Relaxed structures: Ag2VAsO6

In Ag2VAsO6, one V atom in 4 was replaced by Ti, Nb or Hf. All runs used one cell of 40 atoms, in which the atoms and the lattice relaxed.

Ag2VAsO6 (P-1), relaxed in HSE06:
{"group": "P-1", "cell": {"a": 6.414, "b": 6.484, "c": 7.179, "alpha": 89.64, "beta": 64.86, "gamma": 89.94}, "sites": [["Ag", "2i", 0.1011, 0.6227, 0.7844], ["Ag", "2i", 0.362, 0.3705, 0.3132], ["As", "2i", 0.3411, 0.1542, 0.8108], ["O", "2i", 0.0082, 0.202, 0.4923], ["O", "2i", 0.1623, 0.0112, 0.7461], ["O", "2i", 0.1988, 0.7251, 0.1168], ["O", "2i", 0.2302, 0.176, 0.0694], ["O", "2i", 0.3799, 0.3872, 0.6987], ["O", "2i", 0.4089, 0.9782, 0.2813], ["V", "2i", 0.1175, 0.9107, 0.2767]]}

Ti substituting for V in Ag2VAsO6 (P-1), 1 in 4, spin-polarized, relaxed in r2SCAN:
40
Lattice="-3.1234 -0.2485 6.4547 6.4416 -6.2119 0.048 6.5286 6.3001 -0.0046" pbc="T T T"
O 4.842 1.184 0.488
O 11.299 1.267 0.466
O 4.901 -1.701 0.645
O 4.89 4.651 0.587
As 1.675 -0.993 1.237
As 8.141 -0.915 1.273
Ag 6.513 2.457 1.324
Ag 6.554 -3.88 1.362
O 0.314 -0.118 1.711
O 6.767 -0.034 1.729
V 4.898 -0.549 1.785
V 11.354 -0.434 1.817
O 3.003 -0.117 1.798
O 9.448 -0.005 1.824
O 1.651 -2.535 1.957
O 8.097 -2.428 2.021
Ag 3.395 2.506 2.353
Ag 3.367 -3.744 2.462
O 4.905 -5.039 3.08
O 4.907 1.187 3.221
O 4.952 4.866 3.208
O 4.938 -1.412 3.253
Ag 6.47 3.6 4.123
Ag 6.358 -2.791 4.258
O 1.791 2.263 4.512
O 8.208 2.332 4.492
O 0.427 -0.125 4.693
O 6.833 -0.069 4.695
Ti -1.513 0.344 4.709
V 4.97 0.369 4.726
O 3.109 -0.156 4.797
O 9.515 -0.081 4.762
Ag 3.325 -2.65 5.238
As 8.173 0.803 5.243
Ag 3.299 3.721 5.175
As 1.743 0.742 5.251
O 4.87 -4.537 5.828
O 4.964 1.561 5.818
O -1.45 -1.405 6.007
O 5.035 -1.34 6.037

Ti substituting for V in Ag2VAsO6 (P-1), 1 in 4, spin-polarized, relaxed in PBEsol:
40
Lattice="-3.1949 -0.3366 6.5262 6.3772 -6.151 0.0331 6.5511 6.3283 -0.151" pbc="T T T"
O 11.375 1.364 0.353
O 4.933 1.236 0.453
O 5.039 4.704 0.465
O 4.992 -1.645 0.599
As 1.674 -0.98 1.22
As 8.139 -0.872 1.161
Ag 6.597 2.489 1.178
Ag 6.63 -3.818 1.261
O 9.467 0.081 1.606
V 4.917 -0.49 1.737
V 11.361 -0.319 1.68
O 3.037 -0.073 1.657
O 0.357 -0.083 1.82
O 6.796 -0.002 1.763
O 8.184 -2.413 1.9
O 1.671 -2.527 1.963
Ag 3.348 -3.686 2.542
Ag 3.521 2.646 2.507
O 4.819 -5.035 3.135
O 4.948 4.884 3.092
O 4.894 -1.366 3.214
O 4.861 1.181 3.189
Ag 6.062 -3.009 3.948
Ag 6.337 3.507 3.865
O 8.029 2.353 4.444
O 1.586 2.256 4.546
O 9.351 -0.096 4.57
O 2.977 -0.175 4.678
V 4.851 0.317 4.695
O 0.297 -0.208 4.839
O 6.691 -0.104 4.756
Ti -1.636 0.222 4.752
Ag 3.145 -2.673 5.243
As 8.059 0.806 5.186
Ag 3.143 3.641 5.174
As 1.636 0.706 5.274
O 4.785 1.498 5.803
O 4.593 -4.6 5.86
O 4.837 -1.389 5.986
O -1.64 -1.512 6.051

Ti substituting for V in Ag2VAsO6 (P-1), 1 in 4, spin-polarized, relaxed in HSE06:
40
Lattice="-3.0223 -0.05 6.5111 6.3558 -6.2829 -0.086 6.5475 6.4842 0.3076" pbc="T T T"
O 4.674 1.157 0.533
O 11.131 1.365 0.594
O 4.856 -1.723 0.797
O 4.861 4.753 1.002
As 1.646 -1.016 1.238
As 8.09 -0.809 1.366
Ag 6.321 2.551 1.514
Ag 6.408 -3.938 1.579
O 0.273 -0.122 1.626
O 6.692 0.062 1.738
V 4.861 -0.557 1.908
O 7.966 -2.348 1.997
V 11.266 -0.355 2.012
O 2.937 -0.228 1.974
O 9.363 0.048 2.072
Ag 3.181 2.385 2.138
O 8.07 3.881 2.125
Ag 3.132 -3.896 2.387
O 4.742 -5.003 2.922
O 5.003 -1.348 3.349
O 4.854 1.27 3.276
O 5.075 5.15 3.555
O 1.925 -3.876 4.364
Ag 0.344 -2.274 4.506
O 0.539 0.213 4.64
Ag 6.595 -2.38 4.726
O 6.921 0.339 4.737
O 1.995 2.518 4.691
Ti -1.411 0.538 4.783
V 5.038 0.673 4.834
O 3.206 0.06 5.023
O 9.583 0.169 5.066
Ag 3.487 4.08 5.276
As 1.84 0.995 5.371
Ag 3.467 -2.417 5.46
As 8.246 1.107 5.451
O 4.875 -4.386 5.671
O 5.009 1.953 5.779
O -1.233 -1.12 6.072
O 5.243 -0.932 6.195

Nb substituting for V in Ag2VAsO6 (P-1), 1 in 4, relaxed in r2SCAN:
40
Lattice="-3.1465 -0.2636 6.4615 6.4313 -6.3133 0.0293 6.5572 6.4445 -0.0211" pbc="T T T"
O 11.303 1.267 0.449
O 4.869 1.22 0.493
O 4.908 -1.696 0.643
O 4.953 4.73 0.557
As 8.15 -0.94 1.238
As 1.653 -0.981 1.253
Ag 6.642 2.427 1.323
Ag 6.488 -3.904 1.48
V 11.355 -0.414 1.7
O 0.29 -0.082 1.679
O 6.788 -0.04 1.712
V 4.905 -0.538 1.774
O 2.996 -0.101 1.771
O 9.475 -0.026 1.755
O 1.6 -2.504 1.973
O 8.115 -2.431 2.018
Ag 3.379 2.505 2.273
Ag 3.355 -3.738 2.365
O 4.877 -5.089 3.095
O 4.939 -1.392 3.244
O 4.899 1.202 3.222
O 4.993 5.049 3.177
Ag 6.391 3.602 4.01
Ag 6.489 -2.651 4.276
O 1.81 2.297 4.517
O 8.134 2.368 4.508
O 0.441 -0.087 4.719
O 6.821 -0.086 4.686
O 9.483 -0.031 4.74
Nb -1.53 0.351 4.706
V 4.954 0.362 4.71
O 3.096 -0.146 4.788
Ag 3.377 3.753 5.113
Ag 3.226 -2.646 5.178
As 8.12 0.849 5.229
As 1.769 0.79 5.268
O 4.96 1.541 5.82
O 4.838 -4.642 5.902
O -1.482 -1.42 6.017
O 5.01 -1.378 6.012

Nb substituting for V in Ag2VAsO6 (P-1), 1 in 4, relaxed in PBEsol:
40
Lattice="-3.1853 -0.3054 6.5346 6.3651 -6.2219 0.0034 6.5828 6.4456 -0.0898" pbc="T T T"
O 11.337 1.366 0.358
O 4.933 1.257 0.499
O 5.083 4.762 0.51
O 4.951 -1.648 0.623
As 1.657 -0.952 1.238
As 8.147 -0.9 1.17
Ag 6.68 2.467 1.221
Ag 6.489 -3.805 1.385
V 11.349 -0.277 1.612
O 9.475 0.068 1.606
O 3.024 -0.068 1.711
V 4.915 -0.5 1.771
O 0.322 -0.036 1.757
O 6.799 -0.022 1.762
O 1.61 -2.503 1.94
O 8.19 -2.417 1.94
Ag 3.331 -3.611 2.514
Ag 3.538 2.638 2.49
O 4.799 -4.992 3.084
O 5.01 5.088 3.133
O 4.9 -1.392 3.243
O 4.864 1.164 3.224
Ag 6.198 3.493 3.843
Ag 6.391 -2.692 4.049
O 7.947 2.42 4.486
O 9.372 0.027 4.604
O 1.747 2.337 4.603
O 2.997 -0.165 4.743
Nb -1.611 0.326 4.724
V 4.868 0.303 4.729
O 0.349 -0.059 4.833
O 6.726 -0.127 4.752
As 8.02 0.881 5.202
Ag 3.357 3.705 5.21
Ag 3.06 -2.652 5.259
As 1.717 0.797 5.332
O 4.843 1.49 5.835
O 4.59 -4.585 5.9
O 4.867 -1.396 6.008
O -1.587 -1.424 6.058

Nb substituting for V in Ag2VAsO6 (P-1), 1 in 4, relaxed in HSE06:
40
Lattice="-3.1391 -0.0756 6.5999 6.4589 -6.4494 -0.1386 6.52 6.5172 0.1584" pbc="T T T"
O 11.306 1.136 0.465
O 4.892 1.15 0.519
O 4.928 -1.764 0.778
O 4.946 4.766 0.898
As 1.643 -0.984 1.237
As 8.129 -1.002 1.235
Ag 6.521 -4.055 1.306
Ag 6.657 2.368 1.454
O 0.305 -0.091 1.73
V 4.91 -0.575 1.841
V 11.344 -0.474 1.79
O 3.001 -0.15 1.787
O 6.797 -0.093 1.757
O 9.469 -0.145 1.8
O 8.064 -2.527 1.917
O 8.105 3.981 2.034
Ag 3.325 -3.824 2.223
Ag 3.235 2.423 2.221
O 4.88 -5.154 2.942
O 4.942 -1.328 3.328
O 4.891 1.272 3.287
O 4.986 5.235 3.47
Ag 6.461 3.815 4.238
Ag 6.525 -2.521 4.583
O 8.158 2.526 4.744
O 6.814 0.094 4.808
O 9.473 0.112 4.849
O 0.443 0.165 4.846
Nb -1.526 0.536 4.76
V 4.949 0.532 4.792
O 1.853 2.517 4.763
O 3.087 0.041 4.9
Ag 3.227 -2.476 5.229
As 1.789 0.983 5.434
As 8.128 0.978 5.387
Ag 3.365 4.019 5.382
O 4.858 -4.529 5.692
O 4.942 1.738 5.836
O -1.5 -1.161 6.144
O 4.996 -1.173 6.147

Hf substituting for V in Ag2VAsO6 (P-1), 1 in 4, spin-polarized, relaxed in r2SCAN:
40
Lattice="-3.1357 -0.3096 6.5142 6.3946 -6.1786 0.0691 6.6898 6.4791 0.0091" pbc="T T T"
O 11.385 1.388 0.482
O 4.965 1.243 0.559
O 5.133 4.772 0.628
O 5.065 -1.65 0.699
As 1.697 -0.994 1.259
As 8.226 -0.827 1.297
Ag 6.699 2.491 1.426
Ag 6.69 -3.957 1.524
O 0.34 -0.102 1.727
V 4.973 -0.499 1.823
V 11.438 -0.201 1.772
O 3.056 -0.131 1.771
O 6.862 0.033 1.828
O 9.547 0.102 1.806
O 1.618 -2.521 1.97
O 8.226 -2.336 2.05
Ag 3.35 -3.671 2.437
Ag 3.583 2.659 2.464
O 4.909 -4.917 3.049
O 5.113 5.14 3.235
O 5.007 -1.357 3.308
O 4.93 1.214 3.298
Ag 6.467 3.676 4.072
Ag 6.575 -2.612 4.206
O 8.178 2.482 4.623
Hf -1.585 0.334 4.715
O 1.917 2.303 4.654
O 3.116 -0.195 4.845
O 6.848 0.024 4.801
O 9.488 0.037 4.76
V 5.001 0.391 4.801
O 0.439 0.009 4.883
Ag 3.376 -2.566 5.105
Ag 3.462 3.79 5.246
As 8.183 0.947 5.311
As 1.827 0.784 5.382
O 4.361 -4.317 5.934
O 4.905 1.58 5.893
O -1.479 -1.436 6.081
O 5.084 -1.292 6.125

Hf substituting for V in Ag2VAsO6 (P-1), 1 in 4, spin-polarized, relaxed in PBEsol:
40
Lattice="-3.1532 -0.3752 6.5692 6.3066 -6.0673 0.0778 6.7346 6.5033 -0.0513" pbc="T T T"
O 11.392 1.557 0.446
O 4.999 1.274 0.572
O 5.271 4.854 0.567
O 5.145 -1.616 0.711
As 1.682 -0.975 1.245
As 8.223 -0.742 1.277
Ag 6.678 2.561 1.334
Ag 6.72 -3.821 1.499
O 3.084 -0.157 1.741
V 11.423 -0.008 1.722
O 9.536 0.248 1.728
V 4.984 -0.479 1.849
O 0.369 -0.032 1.782
O 6.861 0.084 1.897
O 8.293 3.978 1.896
O 8.318 -2.279 2.004
Ag 3.256 -3.598 2.526
Ag 3.796 2.807 2.584
O 4.812 -4.815 3.08
O 5.157 5.181 3.174
O 5.007 -1.371 3.333
O 4.877 1.162 3.304
Ag 6.336 3.619 3.951
Ag 6.462 -2.706 4.09
O 8.04 2.56 4.615
O 9.401 0.104 4.697
Hf -1.64 0.295 4.736
O 1.885 2.306 4.714
O 3.044 -0.243 4.819
V 4.95 0.349 4.829
O 6.78 0.039 4.882
O 0.368 0.011 4.984
Ag 3.258 -2.508 5.135
As 8.116 1.02 5.32
Ag 3.454 3.754 5.291
As 1.792 0.762 5.436
O 4.152 -4.261 5.937
O 4.778 1.558 5.897
O -1.558 -1.473 6.109
O 4.998 -1.283 6.15
